Relaxed structures: Pt3SeS3Te2

One point defect at a time was put into Pt3SeS3Te2: Te vacancy (site 2 of 2); S interstitial; Li interstitial. The perfect cell has 36 atoms. Its lattice was held, and the atoms relaxed.

Pt3SeS3Te2 (P3m1), relaxed in r2SCAN+D3(BJ):
{"group": "P3m1", "cell": {"a": 3.758, "c": 15.076}, "sites": [["Pt", "1c", "2/3", "1/3", 0.3382], ["Pt", "1c", "2/3", "1/3", 0.6765], ["Pt", "1c", "2/3", "1/3", 0.9943], ["S", "1a", 0, 0, 0.0685], ["S", "1a", 0, 0, 0.4174], ["S", "1b", "1/3", "2/3", 0.9191], ["Se", "1a", 0, 0, 0.7644], ["Te", "1b", "1/3", "2/3", 0.2416], ["Te", "1b", "1/3", "2/3", 0.5801]]}

Pt3SeS3Te2 (P3m1), relaxed in rVV10:
{"group": "P3m1", "cell": {"a": 3.84, "c": 15.216}, "sites": [["Pt", "1b", "1/3", "2/3", 0.3364], ["Pt", "1b", "1/3", "2/3", 0.6769], ["Pt", "1b", "1/3", "2/3", 0.9957], ["S", "1a", 0, 0, 0.0708], ["S", "1a", 0, 0, 0.4165], ["S", "1c", "2/3", "1/3", 0.9196], ["Se", "1a", 0, 0, 0.7659], ["Te", "1c", "2/3", "1/3", 0.239], ["Te", "1c", "2/3", "1/3", 0.5792]]}

A neutral Te vacancy (site 2 of 2) in Pt3SeS3Te2 (P3m1), 36-atom cell, relaxed in r2SCAN+D3(BJ):
{"group": "P3m1", "cell": {"a": 7.517, "c": 15.076}, "sites": [["Pt", "1b", "1/3", "2/3", 0.0036], ["Pt", "1b", "1/3", "2/3", 0.3279], ["Pt", "1b", "1/3", "2/3", 0.6595], ["Pt", "3d", 0.3297, 0.1649, 0.6568], ["Pt", "3d", 0.3334, 0.1667, 0.0048], ["Pt", "3d", 0.3337, 0.1668, 0.3266], ["S", "1a", 0, 0, 0.0796], ["S", "1c", "2/3", "1/3", 0.5783], ["S", "1c", "2/3", "1/3", 0.9308], ["S", "3d", 0.0017, 0.5008, 0.079], ["S", "3d", 0.1632, 0.3264, 0.5844], ["S", "3d", 0.1655, 0.3309, 0.9295], ["Se", "1c", "2/3", "1/3", 0.2379], ["Se", "3d", 0.1671, 0.3341, 0.2394], ["Te", "1a", 0, 0, 0.4232], ["Te", "3d", 0.5015, 0.0029, 0.4243], ["Te", "3d", 0.5016, 0.0032, 0.7547]]}

A neutral Te vacancy (site 2 of 2) in Pt3SeS3Te2 (P3m1), 36-atom cell, relaxed in rVV10:
{"group": "P3m1", "cell": {"a": 7.68, "c": 15.216}, "sites": [["Pt", "1b", "1/3", "2/3", 0.0028], ["Pt", "1b", "1/3", "2/3", 0.326], ["Pt", "1b", "1/3", "2/3", 0.6624], ["Pt", "3d", 0.3286, 0.1643, 0.66], ["Pt", "3d", 0.3334, 0.1667, 0.0035], ["Pt", "3d", 0.3337, 0.1668, 0.3249], ["S", "1a", 0, 0, 0.0792], ["S", "1c", "2/3", "1/3", 0.5807], ["S", "1c", "2/3", "1/3", 0.9286], ["S", "3d", 0.0014, 0.5007, 0.0787], ["S", "3d", 0.1627, 0.3254, 0.5866], ["S", "3d", 0.1657, 0.3315, 0.9276], ["Se", "1c", "2/3", "1/3", 0.2353], ["Se", "3d", 0.1669, 0.3338, 0.2366], ["Te", "1a", 0, 0, 0.4229], ["Te", "3d", 0.5014, 0.0027, 0.4239], ["Te", "3d", 0.5016, 0.0031, 0.7584]]}

A neutral S interstitial in Pt3SeS3Te2 (P3m1), 36-atom cell, relaxed in r2SCAN+D3(BJ):
37
Lattice="7.5169 0 0 -3.7585 6.5099 0 0 0 15.0756" pbc="T T T"
S 1.995 1.148 0.843
S 0.112 4.408 0.843
S 3.794 4.36 0.896
S 5.07 0.757 1.079
S -0.831 1.69 1.634
Se 1.875 3.252 3.741
Se -1.906 3.323 3.831
Se -3.713 6.452 3.831
Se -0.055 6.478 3.815
Pt 0.002 2.171 5.108
Pt 3.743 2.171 5.108
Pt 1.873 5.411 5.108
Pt -1.881 5.424 5.21
Te 5.635 1.083 6.521
Te 1.878 1.11 6.563
Te 0.021 4.326 6.563
Te 3.736 4.327 6.562
S 0.039 0.024 8.777
S 3.818 0.034 8.774
S -1.839 3.277 8.777
S 1.92 3.278 8.793
Pt -1.824 5.457 9.935
Pt 0.042 2.194 9.96
Pt 3.813 2.197 9.964
Pt 1.931 5.459 9.964
Te 1.931 1.115 11.387
Te 5.689 1.115 11.413
Te 0.052 4.37 11.387
Te 3.825 4.378 11.383
S 2.027 3.34 13.509
S 3.771 0.007 13.61
S 0.04 0.067 13.762
S -1.801 3.256 13.762
Pt 3.786 2.189 14.773
Pt 0.21 2.291 14.79
Pt 1.91 5.44 14.773
Pt -1.826 5.456 14.828

A neutral S interstitial in Pt3SeS3Te2 (P3m1), 36-atom cell, relaxed in rVV10:
37
Lattice="7.6802 0 0 -3.8401 6.6512 0 0 0 15.2162" pbc="T T T"
S 2.044 1.173 0.926
S 0.118 4.509 0.926
S 3.89 4.463 1.002
S 5.186 0.777 1.143
S -0.849 1.727 1.687
Se 1.915 3.323 3.684
Se -1.956 3.408 3.791
Se -3.786 6.579 3.791
Se -0.077 6.607 3.769
Pt 0.004 2.219 5.083
Pt 3.82 2.216 5.072
Pt 1.909 5.525 5.072
Pt -1.927 5.539 5.199
Te 5.754 1.105 6.523
Te 1.919 1.136 6.575
Te 0.023 4.419 6.575
Te 3.807 4.415 6.57
S 3.902 0.036 8.846
S 0.039 0.022 8.85
S -1.882 3.348 8.85
S 1.959 3.348 8.871
Pt -1.865 5.575 10.03
Pt 0.041 2.241 10.054
Pt 3.896 2.244 10.06
Pt 1.972 5.578 10.06
Te 1.972 1.137 11.508
Te 5.813 1.139 11.539
Te 0.051 4.465 11.508
Te 3.908 4.474 11.505
S 2.086 3.422 13.702
S 3.845 0.003 13.773
S 0.044 0.061 13.935
S -1.845 3.334 13.935
Pt 3.87 2.243 14.979
Pt 0.226 2.347 14.978
Pt -1.862 5.576 15.035
Pt 1.958 5.556 14.979

A neutral Li interstitial in Pt3SeS3Te2 (P3m1), 36-atom cell, relaxed in r2SCAN+D3(BJ):
{"group": "P3m1", "cell": {"a": 7.517, "c": 15.076}, "sites": [["Li", "1c", "2/3", "1/3", 0.2137], ["Pt", "1a", 0, 0, 0.3403], ["Pt", "1a", 0, 0, 0.6637], ["Pt", "1a", 0, 0, 0.9972], ["Pt", "3d", 0.0024, 0.5012, 0.3327], ["Pt", "3d", 0.0029, 0.5015, 0.9956], ["Pt", "3d", 0.5001, 0.0002, 0.6634], ["S", "1b", "1/3", "2/3", 0.5852], ["S", "1b", "1/3", "2/3", 0.9228], ["S", "1c", "2/3", "1/3", 0.0641], ["S", "3d", 0.167, 0.3341, 0.0724], ["S", "3d", 0.3293, 0.1647, 0.9212], ["S", "3d", 0.3326, 0.1663, 0.5844], ["Se", "1b", "1/3", "2/3", 0.2435], ["Se", "3d", 0.3161, 0.158, 0.2439], ["Te", "1c", "2/3", "1/3", 0.429], ["Te", "1c", "2/3", "1/3", 0.76], ["Te", "3d", 0.1667, 0.3334, 0.76], ["Te", "3d", 0.1687, 0.3375, 0.4314]]}

A neutral Li interstitial in Pt3SeS3Te2 (P3m1), 36-atom cell, relaxed in rVV10:
{"group": "P3m1", "cell": {"a": 7.68, "c": 15.216}, "sites": [["Li", "1c", "2/3", "1/3", 0.2165], ["Pt", "1a", 0, 0, 0.3366], ["Pt", "1a", 0, 0, 0.6648], ["Pt", "1a", 0, 0, 0.9997], ["Pt", "3d", 0.0026, 0.5013, 0.9982], ["Pt", "3d", 0.0028, 0.5014, 0.3287], ["Pt", "3d", 0.5001, 0.0002, 0.6645], ["S", "1b", "1/3", "2/3", 0.5855], ["S", "1b", "1/3", "2/3", 0.9252], ["S", "1c", "2/3", "1/3", 0.0669], ["S", "3d", 0.1667, 0.3334, 0.0759], ["S", "3d", 0.3289, 0.1645, 0.9226], ["S", "3d", 0.3326, 0.1663, 0.5845], ["Se", "1b", "1/3", "2/3", 0.2387], ["Se", "3d", 0.3146, 0.1573, 0.2386], ["Te", "1c", "2/3", "1/3", 0.4266], ["Te", "1c", "2/3", "1/3", 0.7619], ["Te", "3d", 0.1666, 0.3333, 0.7619], ["Te", "3d", 0.1687, 0.3374, 0.4289]]}
